Relaxed structures: Ir7Cu

One point defect at a time was put into Ir7Cu: Cu vacancy; Ir-on-Cu antisite. The perfect cell has 32 atoms. Its lattice was held, and the atoms relaxed.

A neutral Cu vacancy in Ir7Cu (Fm-3m), 32-atom cell, relaxed in r2SCAN:
{"group": "Pm-3m", "cell": {"a": 7.648}, "sites": [["Cu", "3d", 0, 0, 0.5], ["Ir", "1a", 0, 0, 0], ["Ir", "3c", 0, 0.5, 0.5], ["Ir", "12i", 0, 0.2499, 0.2499], ["Ir", "12j", 0.2544, 0.2544, 0.5]]}

A neutral Cu vacancy in Ir7Cu (Fm-3m), 32-atom cell, relaxed in PBEsol:
{"group": "Pm-3m", "cell": {"a": 7.619}, "sites": [["Cu", "3d", 0, 0, 0.5], ["Ir", "1a", 0, 0, 0], ["Ir", "3c", 0, 0.5, 0.5], ["Ir", "12i", 0, 0.25, 0.25], ["Ir", "12j", 0.2542, 0.2542, 0.5]]}

A neutral Ir-on-Cu antisite in Ir7Cu (Fm-3m), 32-atom cell, relaxed in r2SCAN:
{"group": "Pm-3m", "cell": {"a": 7.648}, "sites": [["Cu", "3d", 0, 0, 0.5], ["Ir", "1a", 0, 0, 0], ["Ir", "1b", 0.5, 0.5, 0.5], ["Ir", "3c", 0, 0.5, 0.5], ["Ir", "12i", 0, 0.2502, 0.2502], ["Ir", "12j", 0.2501, 0.2501, 0.5]]}

A neutral Ir-on-Cu antisite in Ir7Cu (Fm-3m), 32-atom cell, relaxed in PBEsol:
{"group": "Pm-3m", "cell": {"a": 7.619}, "sites": [["Cu", "3d", 0, 0, 0.5], ["Ir", "1a", 0, 0, 0], ["Ir", "1b", 0.5, 0.5, 0.5], ["Ir", "3c", 0, 0.5, 0.5], ["Ir", "12i", 0, 0.2502, 0.2502], ["Ir", "12j", 0.2501, 0.2501, 0.5]]}

A neutral Ir-on-Cu antisite in Ir7Cu (Fm-3m), 32-atom cell, relaxed in r2SCAN+SOC:
{"group": "Pm-3m", "cell": {"a": 7.652}, "sites": [["Cu", "3d", 0, 0, 0.5], ["Ir", "1a", 0, 0, 0], ["Ir", "1b", 0.5, 0.5, 0.5], ["Ir", "3c", 0, 0.5, 0.5], ["Ir", "12i", 0, 0.2502, 0.2502], ["Ir", "12j", 0.25, 0.25, 0.5]]}
